Tetragonal LaTaN2S from first principles

The starting structure is a calculated one from the Alexandria database (agm005005186).

Method
We optimised the atoms and lattice with plane-wave r2SCAN in VASP, keeping the symmetry. We then ran the hybrid HSE06 (VASP) on the result.

Computing times, on virtual CPUs of a shared Intel Xeon server
Method | k-points | One run
r2SCAN (VASP) | 6×6×4 | not given
MS2 (GPAW) | 6×6×4 | 5.8 min on 2 CPUs
SCAN+rVV10 (VASP) | 6×6×4 | not given
HSE06 (VASP) | 4×4×3 | not given
Hartree-Fock (VASP) | 4×4×3 | not given
One run is the wall time to compute the 5-atom cell from scratch, at fixed geometry with those k-points, plus any analysis of its bands, orbitals and charges, which differs between methods.

The formation energy's elemental references include the S8 molecule. For the thermal conductivity, force constants were fitted to randomly displaced supercells, with k-meshes of their own, for the phonons' Boltzmann equation with three-phonon, four-phonon and isotope scattering. The crystal is perfect, ordered and at its 0 K volume, and conduction and scattering by electrons are left out. With r2SCAN or PBEsol, half of about 90 measured crystals came within a fifth and nine in ten within a factor of 2, not counting the softest and most anharmonic, for which no value is given. Where no program gave Born charges under r2SCAN, PBEsol's were used, which in eleven tests changed a value by up to 4%. A learned potential lacks long-range dipole forces, and is typically 10 to 25% from DFT.

Structure
Tetragonal, P4mm (No. 99), with a = 3.938 Å, c = 5.806 Å
N 2c (0, 1/2, 0.246)
S 1b (1/2, 1/2, 0.751)
La 1a (0, 0, 0.999)
Ta 1b (1/2, 1/2, 0.345)

Stability
At 0 K, r2SCAN finds no imaginary vibration at the zone centre.

Properties
Property | Method and value
Band gap (eV) | r2SCAN gives 1.09, HSE06 gives 1.61
Formation energy (eV/atom) | r2SCAN gives −1.727
Volume per atom (Å³) | r2SCAN gives 18.01
Mean lattice thermal conductivity at 300 K (W/(m K)) | r2SCAN gives 14.3

In r2SCAN the gap is direct; the valence edge is mainly N p; the conduction edge is mainly Ta d. Hartree-Fock typically makes a semiconductor's gap 5.9 eV too wide. Hartree-Fock in the program VASP disagrees on the band gap, giving 7.78 eV.